Sb6Te3Se (Pm)

Sb6Te3Se was modelled from Sb3Te2 (R-3m) by replacing 25% of the Te by Se in an ordered pattern.

How was it computed?
Structure relaxed by r2SCAN in the program VASP. Relaxed separately: PBEsol (VASP) and the machine-learned potential PET-MAD-S 1.6.

Computing times, on virtual CPUs of a shared Intel Xeon server
Method | k-points | One run
r2SCAN (VASP) | 10×6×5 | 3.7 min on 6 CPUs
PBEsol (VASP) | 10×6×5 | 4.8 min on 1 CPU
PET-MAD-S 1.6 | n/a | under 1 s on 1 CPU
One run is the wall time to compute the 10-atom cell from scratch, at fixed geometry with those k-points, plus any analysis of its bands, orbitals and charges, which differs between methods.

The density of states is a broadened average over interpolated bands, and can be 20% or more from the value at the Fermi level itself. The k-mesh alone changes the proportions of a cell here by 7.1%, so axial ratios and single lattice constants are uncertain by about that much.

Where are the atoms?
The crystal is monoclinic (Pm). Its primitive cell in fractional coordinates:
a, b, c = 4.241, 7.386, 10.546 Å; α, β, γ = 108.07°, 90°, 90°
Sb 0 0.003 0.9928
Sb 0.5 0.4873 0.9939
Sb 0 0.7949 0.4214
Sb 0.5 0.3014 0.4283
Sb 0 0.2048 0.5838
Sb 0.5 0.7079 0.5815
Se 0.5 0.0994 0.8342
Te 0 0.5871 0.813
Te 0.5 0.9049 0.17
Te 0 0.4093 0.1811

What does the calculation predict?
Property | Method and value
Formation energy (eV/atom) | r2SCAN gives −0.060, PBEsol gives −0.065, PET-MAD-S 1.6 gives −0.087
Volume per atom (Å³) | r2SCAN gives 31.40, PBEsol gives 29.64, PET-MAD-S 1.6 gives 30.75
Bulk modulus (GPa) | PET-MAD-S 1.6 gives 42
Density of states within 0.4 eV of E_F (states/eV per atom) | r2SCAN gives 0.42, PBEsol gives 0.46

It has no band gap in r2SCAN, and the states at the Fermi level are mainly Te p and Sb p.

What is known of its stability?
At 0 K, PET-MAD-S 1.6 finds no imaginary vibration in a supercell of 80 atoms. Its r2SCAN energy of mixing from Sb3Te2 and Sb3Se2 in the R-3m structure is +4 meV/atom.